Relaxed structures: KFeSe2

Biaxial strain was applied to KFeSe2 in the (001) plane. Positive strain is tensile. Indices refer to the conventional cell of the ordered crystal (C2/c). The atoms and the rest of the lattice relaxed, so that the only stress is the imposed one.

KFeSe2 (C2/c), -1% biaxial strain in the (001) plane, spin-polarized, relaxed in r2SCAN:
{"group": "C2/c", "cell": {"a": 7.29, "b": 11.661, "c": 5.678, "beta": 113.51}, "sites": [["Fe", "4e", 0, 0.0039, 0.25], ["K", "4e", 0, 0.3618, 0.75], ["Se", "8f", 0.2009, 0.1134, 0.6094]]}

KFeSe2 (C2/c), -1% biaxial strain in the (001) plane, spin-polarized, relaxed in PBEsol:
{"group": "C2/c", "cell": {"a": 7.047, "b": 11.408, "c": 5.433, "beta": 112.7}, "sites": [["Fe", "4e", 0, 0.0016, 0.75], ["K", "4e", 0, 0.3625, 0.25], ["Se", "8f", 0.2033, 0.1156, 0.1039]]}

KFeSe2 (C2/c), +1% biaxial strain in the (001) plane, spin-polarized, relaxed in r2SCAN:
{"group": "C2/c", "cell": {"a": 7.437, "b": 11.897, "c": 5.653, "beta": 113.83}, "sites": [["Fe", "4e", 0, 0.0031, 0.75], ["K", "4e", 0, 0.3614, 0.25], ["Se", "8f", 0.1981, 0.1118, 0.1101]]}

KFeSe2 (C2/c), +1% biaxial strain in the (001) plane, spin-polarized, relaxed in PBEsol:
{"group": "C2/c", "cell": {"a": 7.189, "b": 11.639, "c": 5.402, "beta": 112.7}, "sites": [["Fe", "4e", 0, 0.001, 0.75], ["K", "4e", 0, 0.3622, 0.25], ["Se", "8f", 0.2, 0.114, 0.1037]]}

KFeSe2 (C2/c), +2% biaxial strain in the (001) plane, spin-polarized, relaxed in r2SCAN:
{"group": "C2/c", "cell": {"a": 7.511, "b": 12.014, "c": 5.643, "beta": 114.02}, "sites": [["Fe", "4e", 0, 0.0027, 0.25], ["K", "4e", 0, 0.3612, 0.75], ["Se", "8f", 0.1966, 0.1109, 0.6105]]}

KFeSe2 (C2/c), +2% biaxial strain in the (001) plane, spin-polarized, relaxed in PBEsol:
{"group": "C2/c", "cell": {"a": 7.26, "b": 11.754, "c": 5.39, "beta": 112.75}, "sites": [["Fe", "4e", 0, 0.0008, 0.75], ["K", "4e", 0, 0.362, 0.25], ["Se", "8f", 0.1985, 0.1131, 0.1038]]}

KFeSe2 (C2/c), +2% biaxial strain in the (001) plane, other dimensions held, spin-polarized, relaxed in r2SCAN:
{"group": "C2/c", "cell": {"a": 7.511, "b": 12.014, "c": 5.683, "beta": 114.01}, "sites": [["Fe", "4e", 0, 0.0029, 0.75], ["K", "4e", 0, 0.3613, 0.25], ["Se", "8f", 0.1965, 0.1106, 0.1101]]}

KFeSe2 (C2/c), +2% biaxial strain in the (001) plane, other dimensions held, spin-polarized, relaxed in PBEsol:
{"group": "C2/c", "cell": {"a": 7.26, "b": 11.754, "c": 5.432, "beta": 113.09}, "sites": [["Fe", "4e", 0, 0.0007, 0.75], ["K", "4e", 0, 0.3621, 0.25], ["Se", "8f", 0.1985, 0.1129, 0.1043]]}
